Relaxed structures: Pb4Sn3S5Se2

Biaxial strain was applied to Pb4Sn3S5Se2 in the (0001) plane. Positive strain is tensile. The atoms and the rest of the lattice relaxed, so that the only stress is the imposed one.

Pb4Sn3S5Se2 (R3m), -1% biaxial strain in the (0001) plane, relaxed in PBE (VASP):
{"group": "R3m", "cell": {"a": 4.2, "c": 73.477}, "sites": [["Pb", "3a", 0, 0, 0.1426], ["Pb", "3a", 0, 0, 0.4284], ["Pb", "3a", 0, 0, 0.5724], ["Pb", "3a", 0, 0, 0.714], ["S", "3a", 0, 0, 0.0712], ["S", "3a", 0, 0, 0.2152], ["S", "3a", 0, 0, 0.6415], ["S", "3a", 0, 0, 0.7856], ["S", "3a", 0, 0, 0.9299], ["Se", "3a", 0, 0, 0.3549], ["Se", "3a", 0, 0, 0.5019], ["Sn", "3a", 0, 0, 0.2855], ["Sn", "3a", 0, 0, 0.8594], ["Sn", "3a", 0, 0, 0.9973]]}

Pb4Sn3S5Se2 (R3m), -2% biaxial strain in the (0001) plane, relaxed in PBE (VASP):
{"group": "R3m", "cell": {"a": 4.158, "c": 74.186}, "sites": [["Pb", "3a", 0, 0, 0.286], ["Pb", "3a", 0, 0, 0.4276], ["Pb", "3a", 0, 0, 0.5717], ["Pb", "3a", 0, 0, 0.8574], ["S", "3a", 0, 0, 0.0701], ["S", "3a", 0, 0, 0.2144], ["S", "3a", 0, 0, 0.3585], ["S", "3a", 0, 0, 0.7848], ["S", "3a", 0, 0, 0.9288], ["Se", "3a", 0, 0, 0.498], ["Se", "3a", 0, 0, 0.6451], ["Sn", "3a", 0, 0, 0.0027], ["Sn", "3a", 0, 0, 0.1406], ["Sn", "3a", 0, 0, 0.7145]]}

Pb4Sn3S5Se2 (R3m), -3% biaxial strain in the (0001) plane, relaxed in PBE (VASP):
{"group": "R3m", "cell": {"a": 4.115, "c": 74.934}, "sites": [["Pb", "3a", 0, 0, 0.286], ["Pb", "3a", 0, 0, 0.4276], ["Pb", "3a", 0, 0, 0.5716], ["Pb", "3a", 0, 0, 0.8573], ["S", "3a", 0, 0, 0.0701], ["S", "3a", 0, 0, 0.2144], ["S", "3a", 0, 0, 0.3585], ["S", "3a", 0, 0, 0.7848], ["S", "3a", 0, 0, 0.9288], ["Se", "3a", 0, 0, 0.498], ["Se", "3a", 0, 0, 0.6452], ["Sn", "3a", 0, 0, 0.0026], ["Sn", "3a", 0, 0, 0.1406], ["Sn", "3a", 0, 0, 0.7144]]}

Pb4Sn3S5Se2 (R3m), -3% biaxial strain in the (0001) plane, other dimensions held, relaxed in PBE (VASP):
{"group": "R3m", "cell": {"a": 4.115, "c": 72.753}, "sites": [["Pb", "3a", 0, 0, 0.286], ["Pb", "3a", 0, 0, 0.4275], ["Pb", "3a", 0, 0, 0.5716], ["Pb", "3a", 0, 0, 0.8573], ["S", "3a", 0, 0, 0.07], ["S", "3a", 0, 0, 0.2144], ["S", "3a", 0, 0, 0.3586], ["S", "3a", 0, 0, 0.7848], ["S", "3a", 0, 0, 0.9289], ["Se", "3a", 0, 0, 0.498], ["Se", "3a", 0, 0, 0.6453], ["Sn", "3a", 0, 0, 0.0028], ["Sn", "3a", 0, 0, 0.1405], ["Sn", "3a", 0, 0, 0.7144]]}
